Monoclinic Ag2GeSeTe from first principles

Ag2GeSeTe was derived from K2SnSeTe (P21/m) by replacing Sn by Ge, then replacing K by Rb, then replacing Rb by Ag.

Method
The geometry is from r2SCAN (our DFT code, 500 eV cutoff) under symmetry constraints. Single-point runs followed with the hybrid HSE06 (VASP). Values from PBEsol (our DFT code) follow a separate relaxation.

Computing times, on virtual CPUs of a shared Intel Xeon server
Method | k-points | One run
r2SCAN (our DFT code) | 3×6×3 | 1.9 min on 1 CPU
PBEsol (our DFT code) | 3×6×3 | 81 s on 1 CPU
LAK (VASP) | 3×6×3 | not given
SCAN+rVV10 (VASP) | 3×6×3 | not given
revM06 (VASP) | 2×3×2 | not given
HSE06 (VASP) | 2×3×2 | not given
One run is the wall time to compute the 10-atom cell from scratch, at fixed geometry with those k-points, plus any analysis of its bands, orbitals and charges, which differs between methods.

An atom moved by 2.4 Å as the cell relaxed, so its bonds may not be those that it was built with. The cell's proportions changed by 23% as it relaxed. Spin-orbit coupling is left out of the properties listed below, though the crystal holds Te.

Properties
Property | Method and value
Band gap (eV) | r2SCAN gives 0.05, HSE06 gives 0.29, PBEsol gives 0.00
Formation energy (eV/atom) | r2SCAN gives −0.070, PBEsol gives −0.036
Volume per atom (Å³) | r2SCAN gives 24.19, PBEsol gives 22.94
Bulk modulus (GPa) | PBEsol gives 44
Shear modulus (GPa) | PBEsol gives 16
Debye temperature from elasticity (K) | PBEsol gives 175

revM06 typically makes a semiconductor's gap 1.3 eV too wide. The hybrid revM06 in the program VASP disagrees on the band gap, giving 1.67 eV.

Stability
At 0 K, r2SCAN finds a vibration that is very soft or unstable.

Structure
data_Ag2GeSeTe
_symmetry_space_group_name_H-M 'P21/m'
_symmetry_Int_Tables_number 11
_cell_length_a 7.107
_cell_length_b 4.094
_cell_length_c 8.437
_cell_angle_alpha 90
_cell_angle_beta 99.75
_cell_angle_gamma 90
loop_
_atom_site_label
_atom_site_fract_x
_atom_site_fract_y
_atom_site_fract_z
Ag1 0.0577 0.25 0.3988
Ag2 0.8788 0.25 0.0714
Se1 0.2138 0.25 0.7079
Ge1 0.5222 0.25 0.6185
Te1 0.3006 0.25 0.1681